Relaxed structures: PbSe

In PbSe, a fraction x of the Se atoms was replaced by Te. Every composition used one cell of 8 atoms with 4 of these sites, and the atoms and the lattice relaxed.

Pb4TeSe3 (Pm-3m), relaxed in LDA (VASP):
{"group": "Pm-3m", "cell": {"a": 6.14}, "sites": [["Pb", "1a", 0, 0, 0], ["Pb", "3c", 0, 0.5, 0.5], ["Se", "3d", 0, 0, 0.5], ["Te", "1b", 0.5, 0.5, 0.5]]}

Pb4Te3Se (Pm-3m), unstable to distortion according to a learned potential, relaxed in LDA (VASP):
{"group": "Pm-3m", "cell": {"a": 6.315}, "sites": [["Pb", "1b", 0.5, 0.5, 0.5], ["Pb", "3d", 0, 0, 0.5], ["Se", "1a", 0, 0, 0], ["Te", "3c", 0, 0.5, 0.5]]}
